Relaxed structures: NiN2S2

The amount of P in NiN2S2 was varied, by putting it in place of one S atom in cells of 45, 20 and 10 atoms. In each cell the atoms and the lattice relaxed.

NiN2S2 (C2/m), relaxed in rVV10 (our DFT code):
{"group": "C2/m", "cell": {"a": 5.854, "b": 3.373, "c": 9.172, "beta": 95.16}, "sites": [["N", "4i", 0.0379, 0, 0.447], ["Ni", "2a", 0, 0, 0], ["S", "4i", 0.1851, 0.5, 0.1302]]}

NiN2S2 (C2/m), relaxed in LDA+U (Quantum ESPRESSO):
{"group": "C2/m", "cell": {"a": 5.676, "b": 3.273, "c": 8.772, "beta": 95.85}, "sites": [["N", "4i", 0.0402, 0, 0.4454], ["Ni", "2a", 0, 0, 0], ["S", "4i", 0.1873, 0.5, 0.1303]]}

NiN2S2 (C2/m), relaxed in HSE06+D3(BJ) (our DFT code):
{"group": "C2/m", "cell": {"a": 5.681, "b": 3.278, "c": 9.446, "beta": 92.65}, "sites": [["N", "4i", 0.0197, 0, 0.4442], ["Ni", "2a", 0, 0, 0], ["S", "4i", 0.1763, 0.5, 0.1247]]}

NiN2S2 (C2/m), relaxed in LDA (SIESTA) (doubtful: it relaxed to a cell whose proportions differ from the given one's by over 8%):
{"group": "C2/m", "cell": {"a": 5.699, "b": 3.286, "c": 8.646, "beta": 96.17}, "sites": [["N", "4i", 0.0407, 0, 0.4432], ["Ni", "2a", 0, 0, 0], ["S", "4i", 0.1887, 0.5, 0.135]]}

P substituting for S in NiN2S2 (C2/m), 12.5% P, relaxed in r2SCAN+D3(BJ) (our DFT code) (doubtful):
20
Lattice="0 -6.6739 0 -5.698 -3.3369 1.0283 -2.2877 0 -9.0455" pbc="T T T"
Ni -2.281 -3.337 -8.994
S -3.038 -5.018 -7.699
S -3.038 -1.656 -7.699
P -5.916 -3.337 -7.385
S -5.863 -6.674 -7.191
N -1.431 -6.674 -5.013
N -1.404 -3.337 -4.897
N -4.29 -8.329 -4.508
N -4.29 -5.019 -4.508
N -3.722 -4.948 -3.576
N -3.722 -1.726 -3.576
N -6.533 -3.337 -3.067
N -6.509 -6.674 -2.949
S -2.14 -6.674 -0.97
S -2.113 -3.337 -0.721
S -4.934 -8.361 -0.21
S -4.934 -4.987 -0.21
Ni -0.061 -6.674 0.008
Ni -2.825 -8.294 0.506
Ni -2.825 -5.053 0.506

P substituting for S in NiN2S2 (C2/m), 12.5% P, relaxed in rVV10 (our DFT code):
20
Lattice="0 -6.7954 0 -5.8122 -3.3977 1.0007 -2.3337 0 -8.803" pbc="T T T"
Ni -2.332 -3.398 -8.756
S -3.115 -5.111 -7.452
S -3.115 -1.685 -7.452
P -6.043 -3.398 -7.127
S -5.996 -6.795 -6.957
N -1.483 -6.795 -4.888
N -1.491 -3.398 -4.757
N -4.405 -8.458 -4.356
N -4.405 -5.132 -4.356
N -3.749 -5.011 -3.475
N -3.749 -1.784 -3.475
N -6.631 -3.398 -3.003
N -6.586 -6.795 -2.916
S -2.174 -6.795 -0.99
S -2.147 -3.398 -0.75
S -5.028 -8.512 -0.255
S -5.028 -5.079 -0.255
Ni -0.057 -6.795 0.008
Ni -2.889 -8.453 0.495
Ni -2.889 -5.138 0.495

P substituting for S in NiN2S2 (C2/m), 12.5% P, relaxed in LDA+U (Quantum ESPRESSO):
20
Lattice="0 -6.6003 0 -5.6441 -3.3001 0.9473 -2.2723 0 -8.3673" pbc="T T T"
Ni -2.277 -3.3 -8.329
S -3.044 -4.962 -7.088
S -3.044 -1.638 -7.088
P -5.885 -3.3 -6.764
S -5.847 -6.6 -6.619
N -1.441 -6.6 -4.687
N -1.474 -3.3 -4.532
N -4.267 -8.159 -4.144
N -4.267 -5.042 -4.144
N -3.629 -4.826 -3.27
N -3.629 -1.774 -3.27
N -6.428 -3.3 -2.853
N -6.378 -6.6 -2.767
S -2.111 -6.6 -0.959
S -2.089 -3.3 -0.706
S -4.875 -8.274 -0.241
S -4.875 -4.926 -0.241
Ni -0.068 -6.6 0
Ni -2.809 -8.204 0.461
Ni -2.809 -4.996 0.461

P substituting for S in NiN2S2 (C2/m), 12.5% P, relaxed in r2SCAN+rVV10 (our DFT code):
20
Lattice="0 -6.6726 0 -5.6967 -3.3363 1.0286 -2.2821 0 -9.0193" pbc="T T T"
Ni -2.276 -3.336 -8.969
S -3.032 -5.017 -7.672
S -3.032 -1.656 -7.672
P -5.908 -3.336 -7.353
S -5.857 -6.673 -7.164
N -1.429 -6.673 -4.996
N -1.405 -3.336 -4.885
N -4.29 -8.326 -4.492
N -4.29 -5.019 -4.492
N -3.716 -4.946 -3.563
N -3.716 -1.727 -3.563
N -6.526 -3.336 -3.052
N -6.502 -6.673 -2.941
S -2.14 -6.673 -0.971
S -2.113 -3.336 -0.724
S -4.933 -8.36 -0.213
S -4.933 -4.986 -0.213
Ni -0.061 -6.673 0.008
Ni -2.825 -8.293 0.506
Ni -2.825 -5.052 0.506

P substituting for S in NiN2S2 (C2/m), 25% P, relaxed in r2SCAN+D3(BJ) (our DFT code) (doubtful):
10
Lattice="0 -3.3744 0 2.9055 1.6872 -0.5187 4.5564 0 17.6211" pbc="T T T"
Ni 2.917 -1.687 -0.471
P 2.108 0 0.66
N 3.733 -1.687 3.334
N 1.416 0 4.775
S 3.042 -1.687 7.507
Ni 5.175 -1.687 8.289
S 4.404 0 9.589
N 6.021 -1.687 12.332
N 3.757 0 13.736
S 5.364 -1.687 16.431

P substituting for S in NiN2S2 (C2/m), 25% P, relaxed in rVV10 (our DFT code):
10
Lattice="0 -3.4347 0 2.9583 1.7173 -0.5129 4.6049 0 17.2334" pbc="T T T"
Ni 0.04 0 0.044
P 2.171 0 0.674
N 3.719 -1.717 3.298
N 1.442 0 4.681
S 3.073 -1.717 7.305
Ni 5.239 -1.717 8.105
S 4.448 0 9.418
N 6.087 -1.717 12.047
N 3.839 0 13.407
S 5.458 -1.717 16.009

P substituting for S in NiN2S2 (C2/m), 25% P, relaxed in r2SCAN+rVV10 (our DFT code):
10
Lattice="0 -3.3739 0 2.9047 1.687 -0.5197 4.5415 0 17.581" pbc="T T T"
Ni 0.016 0 0.044
P 2.113 0 0.658
N 3.724 -1.687 3.327
N 1.406 0 4.772
S 3.031 -1.687 7.488
Ni 5.166 -1.687 8.27
S 4.395 0 9.573
N 6.009 -1.687 12.297
N 3.747 0 13.703
S 5.353 -1.687 16.384

P substituting for S in NiN2S2 (C2/m), 25% P, relaxed in HSE06+D3(BJ) (our DFT code):
10
Lattice="0 -3.3457 0 2.8791 1.6729 -0.5329 4.4303 0 17.6298" pbc="T T T"
Ni 0.023 0 0.017
P 2.108 0 0.638
N 3.704 -1.673 3.287
N 1.324 0 4.788
S 2.956 -1.673 7.522
Ni 5.078 -1.673 8.29
S 4.322 0 9.592
N 5.932 -1.673 12.323
N 3.645 0 13.77
S 5.239 -1.673 16.441

P substituting for S in NiN2S2 (C2/m), 25% P, relaxed in LDA (SIESTA) (doubtful: it relaxed to a cell whose proportions differ from the given one's by over 8%):
10
Lattice="0 -3.3562 0 2.8592 1.6781 -0.5106 4.2757 0 16.1835" pbc="T T T"
Ni 2.871 -1.678 -0.442
P 2.093 0 0.7
N 3.684 -1.678 2.944
N 1.329 0 4.469
S 2.879 -1.678 6.794
Ni 4.984 -1.678 7.563
S 4.23 0 8.843
N 5.777 -1.678 11.196
N 3.501 0 12.676
S 5.048 -1.678 15.019
